Relaxed structures: NaAg2SbTe4

In NaAg2SbTe4, every Sb atom was replaced by Nb or Bi. Each began in the structure of NaAg2SbTe4, and the atoms and the lattice relaxed within its symmetry.

NaAg2BiTe4 (I-42m), held on the lattice of NaAg2SbTe4, relaxed in PBEsol (GPAW):
{"group": "I-42m", "cell": {"a": 6.823, "c": 11.719}, "sites": [["Ag", "4d", 0, 0.5, 0.25], ["Bi", "2b", 0, 0, 0.5], ["Na", "2a", 0, 0, 0], ["Te", "8i", 0.2391, 0.2391, 0.6454]]}
